Relaxed structures: GaBP2

In GaBP2, one Ga atom in 8 was replaced by Ge or Hg. All runs used one cell of 32 atoms, in which the atoms and the lattice relaxed.

GaBP2 (Pmc21), relaxed in r2SCAN+SOC:
{"group": "Pmc2_1", "cell": {"a": 3.473, "b": 6.175, "c": 5.822}, "sites": [["B", "2a", 0, 0.35, 0.9997], ["Ga", "2b", 0.5, 0.1689, 0.4982], ["P", "2a", 0, 0.3635, 0.6533], ["P", "2b", 0.5, 0.1985, 0.0989]]}

GaBP2 (Pmc21), relaxed in HSE06:
{"group": "Pmc2_1", "cell": {"a": 3.467, "b": 6.18, "c": 5.816}, "sites": [["B", "2a", 0, 0.3503, 0.9998], ["Ga", "2b", 0.5, 0.1688, 0.4983], ["P", "2a", 0, 0.3645, 0.6542], ["P", "2b", 0.5, 0.1997, 0.0978]]}

Ge substituting for Ga in GaBP2 (Pmc21), 1 in 8, relaxed in r2SCAN:
32
Lattice="0 6.2365 -5.7867 0 -6.2319 -5.7815 -6.9278 0.0023 -5.7841" pbc="T T T"
Ge -5.196 1.074 -14.433
P -5.196 -1.265 -13.892
Ga -5.196 -1.053 -11.564
Ga -1.728 -1.049 -11.571
B -6.926 2.185 -11.577
B -3.466 2.185 -11.577
P -5.196 -4.996 -10.995
P -5.196 1.232 -11.017
P -1.736 1.233 -11.007
P -3.461 -2.271 -10.686
P -3.46 3.95 -10.691
B -6.922 -2.163 -8.685
B -3.47 -2.163 -8.685
B -0.011 -2.187 -8.684
Ga -1.742 1.043 -8.685
Ga -5.196 1.061 -8.681
B -3.453 4.047 -8.686
P -5.196 -1.216 -8.101
P -1.731 -1.234 -8.108
P -1.733 5 -8.111
P -3.441 -3.926 -7.798
P -0.003 -3.948 -7.782
P -3.461 2.286 -7.785
P -0.023 2.308 -7.8
B -0.011 -4.045 -5.771
Ga -5.196 -1.064 -5.77
Ga -1.735 -1.051 -5.787
B -3.453 2.189 -5.774
P -1.728 1.23 -5.223
P -0.003 -2.273 -4.902
P -0.004 3.948 -4.906
Ga -1.722 1.041 -2.901

Ge substituting for Ga in GaBP2 (Pmc21), 1 in 8, relaxed in PBEsol:
32
Lattice="0 6.2249 -5.761 0 -6.2206 -5.7561 -6.8828 0.0022 -5.7586" pbc="T T T"
Ge -5.162 1.068 -14.366
P -5.162 -1.27 -13.838
Ga -5.162 -1.046 -11.513
Ga -1.717 -1.042 -11.519
B -6.882 2.181 -11.526
B -3.443 2.181 -11.526
P -5.162 -4.98 -10.954
P -5.162 1.237 -10.977
P -1.725 1.237 -10.967
P -3.438 -2.274 -10.633
P -3.437 3.934 -10.638
B -6.876 -2.159 -8.646
B -3.448 -2.159 -8.646
B -0.011 -2.183 -8.644
Ga -1.733 1.036 -8.647
Ga -5.162 1.054 -8.644
B -3.43 4.039 -8.647
P -5.162 -1.221 -8.073
P -1.721 -1.24 -8.08
P -1.721 4.983 -8.082
P -3.414 -3.91 -7.758
P -0.028 2.313 -7.76
P -0.003 -3.932 -7.742
P -3.439 2.29 -7.744
Ga -1.724 -1.044 -5.761
B -0.009 -4.038 -5.744
Ga -5.162 -1.057 -5.744
B -3.432 2.185 -5.746
P -1.716 1.235 -5.208
P -0.003 -2.277 -4.875
P -0.004 3.932 -4.879
Ga -1.709 1.033 -2.889

Ge substituting for Ga in GaBP2 (Pmc21), 1 in 8, relaxed in r2SCAN+SOC:
32
Lattice="0 6.237 -5.7867 0 -6.2323 -5.7815 -6.927 0.0023 -5.7841" pbc="T T T"
Ge -5.195 1.075 -14.433
P -5.195 -1.265 -13.892
Ga -5.195 -1.053 -11.564
Ga -1.728 -1.049 -11.571
B -6.925 2.185 -11.577
B -3.465 2.185 -11.577
P -5.195 -4.997 -10.994
P -5.195 1.231 -11.017
P -1.736 1.232 -11.007
P -3.461 -2.271 -10.686
P -3.459 3.95 -10.691
B -6.921 -2.162 -8.685
B -3.469 -2.162 -8.685
B -0.011 -2.187 -8.684
Ga -1.742 1.044 -8.685
Ga -5.195 1.062 -8.681
B -3.452 4.047 -8.686
P -5.195 -1.215 -8.101
P -1.731 -1.233 -8.108
P -1.732 5.001 -8.111
P -3.441 -3.926 -7.798
P -0.003 -3.949 -7.783
P -3.46 2.286 -7.785
P -0.023 2.309 -7.801
B -0.011 -4.045 -5.771
Ga -5.195 -1.065 -5.77
Ga -1.735 -1.051 -5.787
B -3.453 2.189 -5.774
P -1.727 1.23 -5.223
P -0.003 -2.273 -4.902
P -0.004 3.948 -4.907
Ga -1.722 1.041 -2.901

Ge substituting for Ga in GaBP2 (Pmc21), 1 in 8, relaxed in HSE06:
32
Lattice="0 6.2412 -5.7809 0 -6.2365 -5.7756 -6.916 0.0024 -5.7782" pbc="T T T"
Ge -5.187 1.077 -14.41
P -5.187 -1.277 -13.887
Ga -5.187 -1.054 -11.556
Ga -1.725 -1.048 -11.559
B -6.914 2.19 -11.567
B -3.46 2.19 -11.567
P -5.187 -4.988 -10.981
P -5.187 1.241 -11.016
P -1.734 1.243 -11.004
P -3.455 -2.277 -10.67
P -3.454 3.947 -10.674
B -6.909 -2.166 -8.675
B -3.465 -2.166 -8.675
B -0.011 -2.195 -8.673
Ga -1.737 1.043 -8.676
Ga -5.187 1.063 -8.675
B -3.447 4.044 -8.675
P -5.187 -1.224 -8.099
P -1.729 -1.245 -8.107
P -1.729 4.994 -8.11
P -3.437 -3.92 -7.786
P -0.004 -3.949 -7.769
P -3.454 2.29 -7.772
P -0.021 2.318 -7.789
B -0.01 -4.046 -5.763
Ga -5.187 -1.062 -5.761
Ga -1.733 -1.051 -5.781
B -3.448 2.193 -5.766
P -1.724 1.241 -5.226
P -0.003 -2.279 -4.892
P -0.004 3.945 -4.896
Ga -1.721 1.041 -2.898

Hg substituting for Ga in GaBP2 (Pmc21), 1 in 8, relaxed in r2SCAN:
32
Lattice="0 6.2453 -5.859 0 -6.2558 -5.8702 -6.8696 -0.0053 -5.8646" pbc="T T T"
Hg -5.152 0.93 -14.735
P -5.152 -1.392 -14.03
Ga -5.152 -1.069 -11.731
Ga -1.727 -1.048 -11.738
B -3.42 2.224 -11.706
P -5.152 -5.014 -11.28
P -5.152 1.237 -11.152
P -1.704 1.239 -11.146
P -3.432 -2.299 -10.817
P -3.435 3.981 -10.801
B -3.417 -2.18 -8.792
B -0.005 -2.245 -8.795
Ga -5.152 1.033 -8.823
Ga -1.64 1.027 -8.817
B -3.43 4.006 -8.789
P -5.152 -1.24 -8.228
P -1.689 -1.237 -8.208
P -1.746 5.013 -8.202
P -0.04 -4.003 -7.92
P -3.394 2.247 -7.915
P -3.411 -3.893 -7.836
P -0.024 2.358 -7.831
B -0.001 -4.054 -5.909
Ga -5.152 -1.039 -5.898
Ga -1.708 -1.042 -5.873
B -3.434 2.196 -5.904
B -0.015 2.229 -5.842
P -1.731 1.244 -5.281
P -0.003 -2.294 -4.953
P 0 3.986 -4.937
Ga -1.795 1.032 -2.953
B -0.018 -2.175 -2.927

Hg substituting for Ga in GaBP2 (Pmc21), 1 in 8, relaxed in PBEsol:
32
Lattice="0 6.2294 -5.8363 0 -6.2386 -5.8461 -6.8169 -0.0046 -5.8412" pbc="T T T"
Hg -5.113 0.923 -14.678
P -5.113 -1.394 -13.981
Ga -5.113 -1.055 -11.685
Ga -1.714 -1.037 -11.693
B -3.396 2.221 -11.656
P -5.113 -4.989 -11.239
P -5.113 1.246 -11.113
P -1.692 1.248 -11.109
P -3.406 -2.298 -10.767
P -3.409 3.967 -10.751
B -3.392 -2.175 -8.758
B -0.008 -2.242 -8.759
Ga -5.113 1.026 -8.786
Ga -1.618 1.015 -8.785
B -3.401 3.992 -8.754
P -5.113 -1.244 -8.203
P -1.677 -1.246 -8.182
P -1.732 4.988 -8.177
P -0.045 -3.989 -7.881
P -3.363 2.245 -7.876
P -3.392 -3.875 -7.798
P -0.017 2.359 -7.793
B -0.003 -4.037 -5.884
Ga -5.113 -1.03 -5.876
Ga -1.694 -1.032 -5.852
B -3.406 2.197 -5.879
B -0.012 2.226 -5.815
P -1.716 1.252 -5.268
P -0.002 -2.293 -4.926
P 0 3.971 -4.91
B -0.017 -2.17 -2.917
Ga -1.79 1.02 -2.944

Hg substituting for Ga in GaBP2 (Pmc21), 1 in 8, relaxed in r2SCAN+SOC:
32
Lattice="0 6.2418 -5.8568 0 -6.2529 -5.8687 -6.869 -0.0056 -5.8627" pbc="T T T"
Hg -5.152 0.935 -14.729
P -5.152 -1.383 -14.03
Ga -5.152 -1.069 -11.729
Ga -1.727 -1.048 -11.734
B -3.42 2.221 -11.704
P -5.152 -5.013 -11.27
P -5.152 1.235 -11.149
P -1.704 1.238 -11.143
P -3.432 -2.298 -10.814
P -3.435 3.978 -10.798
B -3.417 -2.181 -8.789
B -0.004 -2.242 -8.792
Ga -5.152 1.031 -8.82
Ga -1.643 1.026 -8.814
B -3.431 4.006 -8.786
P -5.152 -1.241 -8.225
P -1.69 -1.238 -8.205
P -1.745 5.009 -8.199
P -0.038 -4 -7.917
P -3.396 2.247 -7.911
P -3.413 -3.895 -7.837
P -0.022 2.352 -7.831
B 0 -4.053 -5.906
Ga -5.152 -1.039 -5.896
Ga -1.708 -1.043 -5.871
B -3.435 2.194 -5.9
B -0.014 2.226 -5.841
P -1.73 1.243 -5.28
P -0.002 -2.293 -4.951
P 0.001 3.983 -4.936
Ga -1.792 1.031 -2.951
B -0.018 -2.175 -2.926

Hg substituting for Ga in GaBP2 (Pmc21), 1 in 8, relaxed in HSE06:
32
Lattice="0 6.2557 -5.8535 0 -6.2656 -5.8641 -6.8434 -0.0049 -5.8588" pbc="T T T"
Hg -5.133 0.93 -14.723
P -5.133 -1.398 -14.024
Ga -5.133 -1.07 -11.72
Ga -1.721 -1.05 -11.725
B -3.409 2.23 -11.692
P -5.133 -5.016 -11.273
P -5.133 1.246 -11.148
P -1.698 1.248 -11.144
P -3.42 -2.309 -10.802
P -3.422 3.981 -10.785
B -3.407 -2.183 -8.784
B -0.006 -2.249 -8.784
Ga -5.133 1.035 -8.813
Ga -1.628 1.025 -8.812
B -3.415 4.011 -8.779
P -5.133 -1.247 -8.226
P -1.683 -1.248 -8.206
P -1.739 5.012 -8.201
P -0.044 -4.002 -7.904
P -3.378 2.259 -7.899
P -3.403 -3.888 -7.823
P -0.019 2.372 -7.818
B -0.002 -4.058 -5.9
Ga -5.133 -1.04 -5.89
Ga -1.701 -1.045 -5.867
B -3.42 2.203 -5.895
B -0.012 2.235 -5.833
P -1.724 1.253 -5.285
P -0.002 -2.304 -4.943
P 0 3.986 -4.926
Ga -1.794 1.03 -2.953
B -0.015 -2.178 -2.925
